Relaxed structures: ZnSnAs2

In ZnSnAs2, every As atom was replaced by P or Sb. Each began in the structure of ZnSnAs2, and the atoms and the lattice relaxed within its symmetry.

ZnSnP2 (I-42d), held on the lattice of ZnSnAs2, relaxed in r2SCAN (VASP):
{"group": "I-42d", "cell": {"a": 5.864, "c": 11.767}, "sites": [["P", "8d", 0.2333, 0.25, 0.125], ["Sn", "4b", 0, 0, 0.5], ["Zn", "4a", 0, 0, 0]]}
